Relaxed structures: Hf2Ti2CN

Films of Hf2Ti2CN with (010) faces were cut to different thicknesses. Each has the bulk's composition, and bare surfaces. Indices refer to the conventional cell of the ordered crystal (Cmmm). The in-plane lattice was held at the bulk's, and all atoms relaxed.

The (010) surface of Hf2Ti2CN (Cmmm), 3.8 Å film, relaxed in PBE (Quantum ESPRESSO):
6
Lattice="3.2046 0 0 0 7.0462 0 0 0 16.1723" pbc="T T F"
Hf 0 0 6.601
C 1.602 0 8.086
Ti 1.602 2.175 8.086
N 0 3.523 8.086
Ti 1.602 4.871 8.086
Hf 0 0 9.572

The (010) surface of Hf2Ti2CN (Cmmm), 7.6 Å film, relaxed in PBE (Quantum ESPRESSO):
12
Lattice="3.2046 0 0 0 7.0462 0 0 0 19.9876" pbc="T T F"
Hf 0 0 6.617
N 0 3.523 8.027
C 1.602 0 8.115
Ti 1.602 2.149 8.053
Ti 1.602 4.897 8.053
Hf 0 0 9.693
Hf 0 3.523 10.295
Ti 1.602 1.374 11.935
C 1.602 3.523 11.873
Ti 1.602 5.672 11.935
N 0 0 11.961
Hf 0 3.523 13.371

The (010) surface of Hf2Ti2CN (Cmmm), 11.4 Å film, relaxed in PBE (Quantum ESPRESSO):
18
Lattice="3.2046 0 0 0 7.0462 0 0 0 23.803" pbc="T T F"
Hf 0 0 6.608
N 0 3.523 8.043
C 1.602 0 8.097
Ti 1.602 2.151 8.061
Ti 1.602 4.895 8.061
Hf 0 0 9.686
Hf 0 3.523 10.317
N 0 0 11.901
Ti 1.602 1.398 11.901
C 1.602 3.523 11.901
Ti 1.602 5.648 11.901
Hf 0 3.523 13.486
Hf 0 0 14.117
C 1.602 0 15.706
Ti 1.602 2.151 15.741
Ti 1.602 4.895 15.741
N 0 3.523 15.76
Hf 0 0 17.195

The (010) surface of Hf2Ti2CN (Cmmm), 15.3 Å film, relaxed in PBE (Quantum ESPRESSO):
24
Lattice="3.2046 0 0 0 7.0462 0 0 0 27.6183" pbc="T T F"
Hf 0 0 6.607
N 0 3.523 8.039
C 1.602 0 8.097
Ti 1.602 2.152 8.057
Ti 1.602 4.894 8.057
Hf 0 0 9.687
Hf 0 3.523 10.315
N 0 0 11.909
Ti 1.602 1.397 11.899
C 1.602 3.523 11.891
Ti 1.602 5.649 11.899
Hf 0 3.523 13.488
Hf 0 0 14.13
C 1.602 0 15.727
Ti 1.602 2.126 15.719
N 0 3.523 15.71
Ti 1.602 4.92 15.719
Hf 0 0 17.304
Hf 0 3.523 17.932
C 1.602 3.523 19.521
N 0 0 19.579
Ti 1.602 1.371 19.561
Ti 1.602 5.675 19.561
Hf 0 3.523 21.011
